Relaxed structures: Cs2HfF4Cl2

In Cs2HfF4Cl2, one Cl atom in 8 was replaced by S, Se or Te. All runs used one cell of 36 atoms, in which the atoms and the lattice relaxed.

Cs2HfF4Cl2 (C2/m), relaxed in HSE06:
{"group": "C2/m", "cell": {"a": 13.256, "b": 6.55, "c": 5.538, "beta": 93.53}, "sites": [["Cl", "4i", 0.1761, 0, 0.8538], ["Cs", "4i", 0.1414, 0.5, 0.6318], ["F", "8j", 0.0403, 0.2193, 0.2343], ["Hf", "2a", 0, 0, 0]]}

S substituting for Cl in Cs2HfF4Cl2 (C2/m), 1 in 8, spin-polarized, relaxed in HSE06:
36
Lattice="0.3486 6.5542 -5.5117 -0.3486 6.5542 5.5117 13.4268 0 0.0213" pbc="T T T"
Hf 0.364 6.554 -5.479
Cl 11.389 6.554 -4.713
F 0.794 5.125 -4.166
F 0.794 7.983 -4.166
Cs 5.113 6.554 -3.471
Cs 2.018 3.205 -2.069
Cs 2.018 9.903 -2.069
Cs 8.779 6.554 -2.014
F 6.278 1.843 -1.274
F 6.32 4.726 -1.288
F 12.812 5.119 -1.286
F 12.812 7.99 -1.286
F 6.32 8.382 -1.288
F 6.278 11.266 -1.274
S 2.303 6.554 -1.035
Cl 9.126 3.274 -0.766
Cl 9.126 9.834 -0.766
Hf 6.734 3.287 0.015
Hf 13.334 6.554 -0.016
Hf 6.734 9.821 0.015
Cl 4.334 3.308 0.785
Cl 4.334 9.801 0.785
Cl 10.962 6.554 0.896
F 7.18 1.85 1.313
F 7.164 4.72 1.323
F 0.431 5.134 1.254
F 0.431 7.975 1.254
F 7.164 8.388 1.323
F 7.18 11.259 1.313
Cs 11.407 3.282 2.059
Cs 4.766 6.554 2.085
Cs 11.407 9.826 2.059
Cs 8.407 6.554 3.51
F 12.676 5.114 4.262
F 12.676 7.994 4.262
Cl 2.071 6.554 4.781

S substituting for Cl in Cs2HfF4Cl2 (C2/m), 1 in 8, spin-polarized, relaxed in PBEsol:
36
Lattice="0.3396 6.5042 -5.3976 -0.3396 6.5042 5.3976 12.8404 0 0.0055" pbc="T T T"
Hf 0.354 6.504 -5.362
Cl 10.84 6.504 -4.532
F 0.839 5.08 -4.062
F 0.839 7.928 -4.062
Cs 4.892 6.504 -3.495
Cs 1.942 3.198 -1.943
Cs 8.411 6.504 -1.915
Cs 1.942 9.81 -1.943
F 5.925 1.815 -1.27
F 5.976 4.699 -1.291
F 12.226 5.067 -1.277
F 12.226 7.941 -1.277
F 5.976 8.309 -1.291
F 5.925 11.194 -1.27
S 2.284 6.504 -1.041
Cl 8.781 3.251 -0.853
Cl 8.781 9.757 -0.853
Hf 6.434 3.261 -0.002
Hf 12.773 6.504 -0.018
Hf 6.434 9.747 -0.002
Cl 4.08 3.275 0.842
Cl 4.08 9.733 0.842
Cl 10.435 6.504 0.932
F 6.937 1.824 1.275
F 6.9 4.696 1.29
F 0.482 5.083 1.256
F 0.482 7.926 1.256
F 6.9 8.312 1.29
F 6.937 11.184 1.275
Cs 10.898 3.258 1.931
Cs 4.506 6.504 1.933
Cs 10.898 9.75 1.931
Cs 8.019 6.504 3.5
F 12.043 5.058 4.163
F 12.043 7.95 4.163
Cl 2.026 6.504 4.581

S substituting for Cl in Cs2HfF4Cl2 (C2/m), 1 in 8, spin-polarized, relaxed in r2SCAN:
36
Lattice="0.34 6.6365 -5.3583 -0.34 6.6365 5.3583 12.8479 0 0.0049" pbc="T T T"
Hf 0.351 6.637 -5.324
Cl 10.854 6.637 -4.444
F 0.867 5.211 -4.035
F 0.867 8.063 -4.035
Cs 4.93 6.637 -3.525
Cs 1.931 3.263 -1.89
Cs 8.413 6.637 -1.858
Cs 1.931 10.01 -1.89
F 5.893 1.874 -1.252
F 5.942 4.77 -1.278
F 12.198 5.193 -1.253
F 12.198 8.08 -1.253
F 5.942 8.503 -1.278
F 5.893 11.4 -1.252
S 2.279 6.637 -1.086
Cl 8.771 3.319 -0.917
Cl 8.771 9.955 -0.917
Hf 6.438 3.328 -0.004
Hf 12.783 6.637 -0.015
Hf 6.438 9.945 -0.004
Cl 4.099 3.333 0.904
Cl 4.099 9.94 0.904
Cl 10.462 6.637 0.995
F 0.517 5.211 1.244
F 0.517 8.062 1.244
F 6.984 1.888 1.256
F 6.937 4.771 1.27
F 6.937 8.503 1.27
F 6.984 11.385 1.256
Cs 10.915 3.323 1.873
Cs 4.503 6.637 1.869
Cs 10.915 9.95 1.873
Cs 7.997 6.637 3.517
F 12.017 5.183 4.139
F 12.017 8.09 4.139
Cl 2.013 6.637 4.49

S substituting for Cl in Cs2HfF4Cl2 (C2/m), 1 in 8, spin-polarized, relaxed in r2SCAN+D3(BJ)-ATM (doubtful: it relaxed to a cell whose proportions differ from the given one's by over 8%):
36
Lattice="0.3408 6.6603 -5.2887 -0.3408 6.6603 5.2887 12.5988 0 -0.0131" pbc="T T T"
Hf 0.348 6.66 -5.257
Cl 10.635 6.66 -4.326
F 0.909 5.236 -3.984
F 0.909 8.085 -3.984
Cs 4.852 6.66 -3.557
Cs 1.891 3.281 -1.8
Cs 8.246 6.66 -1.775
Cs 1.891 10.039 -1.8
F 5.767 4.782 -1.269
F 5.767 8.539 -1.269
F 5.719 1.881 -1.24
F 11.923 5.213 -1.242
F 11.923 8.107 -1.242
F 5.719 11.44 -1.24
S 2.261 6.66 -1.137
Cl 8.607 3.329 -0.999
Cl 8.607 9.991 -0.999
Hf 6.309 3.339 -0.016
Hf 12.548 6.66 -0.028
Hf 6.309 9.982 -0.016
Cl 4.008 3.339 0.966
Cl 10.263 6.66 1.047
Cl 4.008 9.981 0.966
F 6.904 1.899 1.222
F 6.851 4.787 1.234
F 0.574 5.233 1.227
F 0.574 8.088 1.227
F 6.851 8.533 1.234
F 6.904 11.422 1.222
Cs 10.708 3.332 1.768
Cs 4.394 6.66 1.763
Cs 10.708 9.988 1.768
Cs 7.82 6.66 3.517
F 11.719 5.2 4.075
F 11.719 8.121 4.075
Cl 1.972 6.66 4.347

Se substituting for Cl in Cs2HfF4Cl2 (C2/m), 1 in 8, spin-polarized, relaxed in HSE06:
36
Lattice="0.3588 6.5566 -5.52 -0.3588 6.5566 5.52 13.5585 0 0.005" pbc="T T T"
Hf 0.366 6.557 -5.463
Cl 11.513 6.557 -4.745
F 0.776 5.127 -4.144
F 0.776 7.987 -4.144
Cs 5.23 6.557 -3.506
Cs 2.04 3.143 -2.136
Cs 2.04 9.97 -2.136
Cs 8.887 6.557 -2.04
F 6.373 1.844 -1.29
F 6.428 4.733 -1.306
F 12.858 5.128 -1.296
F 12.858 7.985 -1.296
F 6.428 8.381 -1.306
F 6.373 11.269 -1.29
Se 2.354 6.557 -1.05
Cl 9.221 3.276 -0.77
Cl 9.221 9.838 -0.77
Hf 6.824 3.291 0
Hf 13.378 6.557 -0.023
Hf 6.824 9.822 0
Cl 4.419 3.311 0.753
Cl 4.419 9.802 0.753
Cl 11.018 6.557 0.9
F 7.271 1.853 1.298
F 7.247 4.72 1.316
F 0.343 5.136 1.263
F 0.343 7.978 1.263
F 7.247 8.393 1.316
F 7.271 11.26 1.298
Cs 11.496 3.28 2.072
Cs 4.887 6.557 2.07
Cs 11.496 9.833 2.072
Cs 8.496 6.557 3.519
F 12.812 5.119 4.27
F 12.812 7.995 4.27
Cl 2.065 6.557 4.844

Se substituting for Cl in Cs2HfF4Cl2 (C2/m), 1 in 8, spin-polarized, relaxed in PBEsol:
36
Lattice="0.3489 6.5106 -5.4052 -0.3489 6.5106 5.4052 12.954 0 -0.0102" pbc="T T T"
Hf 0.359 6.511 -5.346
Cl 10.949 6.511 -4.565
F 0.824 5.086 -4.04
F 0.824 7.935 -4.04
Cs 5.02 6.511 -3.55
Cs 1.966 3.141 -2.004
Cs 1.966 9.88 -2.004
Cs 8.515 6.511 -1.936
F 6.001 1.814 -1.269
F 6.078 4.707 -1.319
F 12.258 5.08 -1.288
F 12.258 7.941 -1.288
F 6.078 8.315 -1.319
F 6.001 11.207 -1.269
Se 2.338 6.511 -1.08
Cl 8.861 3.258 -0.855
Cl 8.861 9.764 -0.855
Hf 6.509 3.276 -0.015
Hf 12.811 6.511 -0.03
Hf 6.509 9.745 -0.015
Cl 4.147 3.29 0.807
Cl 4.147 9.731 0.807
Cl 10.486 6.511 0.94
F 7.023 1.844 1.265
F 6.955 4.71 1.285
F 0.407 5.089 1.26
F 0.407 7.932 1.26
F 6.955 8.311 1.285
F 7.023 11.177 1.265
Cs 10.975 3.258 1.94
Cs 10.975 9.763 1.94
Cs 4.587 6.511 1.961
Cs 8.091 6.511 3.509
F 12.165 5.067 4.168
F 12.165 7.955 4.168
Cl 2.027 6.511 4.64

Se substituting for Cl in Cs2HfF4Cl2 (C2/m), 1 in 8, spin-polarized, relaxed in r2SCAN:
36
Lattice="0.3471 6.6286 -5.377 -0.3471 6.6286 5.377 12.9909 0 -0.0034" pbc="T T T"
Hf 0.352 6.629 -5.322
Cl 10.981 6.629 -4.499
F 0.836 5.201 -4.023
F 0.836 8.056 -4.023
Cs 5.071 6.629 -3.57
Cs 1.963 3.199 -1.974
Cs 1.963 10.059 -1.974
Cs 8.544 6.629 -1.895
F 6.072 4.767 -1.308
F 12.263 5.193 -1.263
F 12.263 8.064 -1.263
F 6.072 8.491 -1.308
F 5.995 1.864 -1.247
F 5.995 11.393 -1.247
Se 2.335 6.629 -1.114
Cl 8.875 3.319 -0.898
Cl 8.875 9.938 -0.898
Hf 6.53 3.337 -0.012
Hf 12.847 6.629 -0.021
Hf 6.53 9.921 -0.012
Cl 4.174 3.342 0.857
Cl 4.174 9.915 0.857
Cl 10.534 6.629 0.995
F 7.079 1.905 1.258
F 6.997 4.778 1.275
F 0.43 5.204 1.251
F 0.43 8.053 1.251
F 6.997 8.479 1.275
F 7.079 11.352 1.258
Cs 11.015 3.316 1.908
Cs 4.585 6.629 1.935
Cs 11.015 9.941 1.908
Cs 8.091 6.629 3.522
F 12.18 5.179 4.153
F 12.18 8.078 4.153
Cl 2.024 6.629 4.578

Se substituting for Cl in Cs2HfF4Cl2 (C2/m), 1 in 8, spin-polarized, relaxed in r2SCAN+D3(BJ)-ATM (doubtful: it relaxed to a cell whose proportions differ from the given one's by over 8%):
36
Lattice="0.3464 6.6647 -5.2976 -0.3464 6.6647 5.2976 12.7147 0 -0.0197" pbc="T T T"
Hf 13.051 6.665 -5.27
Cl 10.729 6.665 -4.354
F 0.873 5.234 -3.975
F 0.873 8.095 -3.975
Cs 4.993 6.665 -3.623
Cs 1.902 3.234 -1.851
Cs 1.902 10.095 -1.851
Cs 8.346 6.665 -1.788
F 5.873 4.781 -1.302
F 5.873 8.548 -1.302
F 5.799 1.872 -1.224
F 11.989 5.221 -1.245
Se 2.335 6.665 -1.174
F 11.989 8.109 -1.245
F 5.799 11.458 -1.224
Cl 8.689 3.334 -0.99
Cl 8.689 9.996 -0.99
Hf 6.383 3.355 -0.023
Hf 12.612 6.665 -0.029
Hf 6.383 9.975 -0.023
Cl 4.067 3.355 0.932
Cl 4.067 9.974 0.932
Cl 10.33 6.665 1.047
F 6.991 1.928 1.226
F 6.9 4.808 1.232
F 0.512 5.238 1.237
F 0.512 8.091 1.237
F 6.9 8.522 1.232
F 6.991 11.402 1.226
Cs 10.786 3.331 1.786
Cs 4.465 6.665 1.829
Cs 10.786 9.998 1.786
Cs 7.903 6.665 3.52
F 11.832 5.21 4.078
F 11.832 8.119 4.078
Cl 1.971 6.665 4.41

Te substituting for Cl in Cs2HfF4Cl2 (C2/m), 1 in 8, spin-polarized, relaxed in HSE06:
36
Lattice="0.2658 6.3807 -5.6335 -0.2658 6.3807 5.6335 14.1608 0 0.264" pbc="T T T"
Cl 11.926 6.381 -4.769
Cs 5.457 6.381 -3.332
Cs 1.931 3.09 -2.459
Cs 1.931 9.671 -2.459
Cs 9.163 6.381 -2.009
F 13.698 4.966 -1.152
F 13.698 7.796 -1.152
F 6.816 1.759 -1.104
F 6.816 4.63 -1.144
F 6.816 8.131 -1.144
F 6.816 11.002 -1.104
Cl 9.601 3.201 -0.49
Cl 9.601 9.56 -0.49
Te 2.742 6.381 -0.422
Hf 7.172 3.218 0.199
Hf 13.943 6.381 0.213
Hf 7.172 9.544 0.199
Cl 4.739 3.205 0.849
Cl 11.508 6.381 0.829
Cl 4.739 9.556 0.849
F 0.28 1.442 1.26
F 0.088 4.921 1.265
F 0.088 7.84 1.265
F 0.28 11.32 1.26
F 7.567 1.792 1.528
F 7.561 4.637 1.53
F 7.561 8.124 1.53
F 7.567 10.97 1.528
Cs 11.974 3.162 2.434
Cs 11.974 9.6 2.434
Cs 5.221 6.381 2.533
Cs 8.949 6.381 3.67
F 13.463 4.959 4.498
F 13.463 7.803 4.498
Cl 2.109 6.381 4.94
Hf 13.83 6.381 5.836

Te substituting for Cl in Cs2HfF4Cl2 (C2/m), 1 in 8, spin-polarized, relaxed in PBEsol:
36
Lattice="0.2883 6.3552 -5.5403 -0.2883 6.3552 5.5403 13.3864 0 0.1656" pbc="T T T"
Cl 11.222 6.355 -4.662
F 0.616 4.906 -4.267
F 0.616 7.804 -4.267
Cs 5.156 6.355 -3.541
Cs 1.882 3.096 -2.263
Cs 1.882 9.615 -2.263
Cs 8.711 6.355 -1.985
F 6.385 4.628 -1.234
F 12.895 4.937 -1.208
F 12.895 7.774 -1.208
F 6.385 8.082 -1.234
F 6.365 1.744 -1.128
F 6.365 10.966 -1.128
Cl 9.15 3.2 -0.624
Cl 9.15 9.511 -0.624
Te 2.725 6.355 -0.55
Hf 6.762 3.239 0.122
Hf 13.224 6.355 0.137
Hf 6.762 9.472 0.122
Cl 4.345 3.251 0.79
Cl 4.345 9.46 0.79
Cl 10.821 6.355 0.853
F 0.191 4.895 1.276
F 0.191 7.816 1.276
F 7.178 4.655 1.446
F 7.178 8.055 1.446
F 7.193 1.827 1.457
F 7.193 10.883 1.457
Cs 11.286 3.164 2.228
Cs 11.286 9.546 2.228
Cs 4.88 6.355 2.421
Cs 8.479 6.355 3.626
F 12.624 4.939 4.349
F 12.624 7.771 4.349
Cl 2.057 6.355 4.817
Hf 13.037 6.355 5.68

Te substituting for Cl in Cs2HfF4Cl2 (C2/m), 1 in 8, spin-polarized, relaxed in r2SCAN:
36
Lattice="0.2872 6.4631 -5.515 -0.2872 6.4631 5.515 13.5044 0 0.1737" pbc="T T T"
Cl 11.327 6.463 -4.614
F 0.615 5.005 -4.242
F 0.615 7.921 -4.242
Cs 5.252 6.463 -3.554
Cs 1.896 3.128 -2.264
Cs 1.896 9.798 -2.264
Cs 8.794 6.463 -1.971
F 6.436 4.678 -1.228
F 12.965 5.038 -1.201
F 12.965 7.888 -1.201
F 6.436 8.248 -1.228
F 6.421 1.782 -1.099
F 6.421 11.144 -1.099
Cl 9.223 3.258 -0.641
Te 2.703 6.463 -0.605
Cl 9.223 9.668 -0.641
Hf 6.831 3.294 0.13
Hf 13.311 6.463 0.135
Hf 6.831 9.632 0.13
Cl 4.415 3.288 0.832
Cl 4.415 9.638 0.832
Cl 10.908 6.463 0.876
F 0.177 5.002 1.262
F 0.177 7.925 1.262
F 7.251 4.726 1.439
F 7.251 8.2 1.439
F 7.3 1.894 1.466
F 7.3 11.033 1.466
Cs 11.381 3.221 2.228
Cs 11.381 9.705 2.228
Cs 4.929 6.463 2.414
Cs 8.555 6.463 3.619
F 12.737 5.047 4.339
F 12.737 7.879 4.339
Cl 2.07 6.463 4.801
Hf 13.153 6.463 5.672

Te substituting for Cl in Cs2HfF4Cl2 (C2/m), 1 in 8, spin-polarized, relaxed in r2SCAN+D3(BJ)-ATM (doubtful: it relaxed to a cell whose proportions differ from the given one's by over 8%):
36
Lattice="0.3087 6.5333 -5.4494 -0.3087 6.5333 5.4494 13.0591 0 0.0955" pbc="T T T"
Hf 13.292 6.533 -5.35
Cl 10.941 6.533 -4.495
F 0.69 5.063 -4.193
F 0.69 8.003 -4.193
Cs 5.142 6.533 -3.735
Cs 1.853 3.167 -2.115
Cs 1.853 9.9 -2.115
Cs 8.508 6.533 -1.901
F 6.15 4.685 -1.289
F 6.15 8.382 -1.289
F 12.479 5.1 -1.238
F 12.479 7.966 -1.238
F 6.119 1.781 -1.076
F 6.119 11.285 -1.076
Cl 8.944 3.287 -0.785
Te 2.69 6.533 -0.796
Cl 8.944 9.779 -0.785
Hf 6.593 3.334 0.084
Hf 12.912 6.533 0.065
Hf 6.593 9.733 0.084
Cl 4.207 3.338 0.869
Cl 10.542 6.533 0.909
Cl 4.207 9.729 0.869
F 0.287 5.074 1.253
F 0.287 7.992 1.253
F 7.147 1.963 1.417
F 7.051 4.79 1.352
F 7.051 8.277 1.352
F 7.147 11.104 1.417
Cs 10.99 3.264 2.055
Cs 10.99 9.803 2.055
Cs 4.719 6.533 2.301
Cs 8.279 6.533 3.591
F 12.194 5.122 4.231
F 12.194 7.944 4.231
Cl 1.999 6.533 4.647
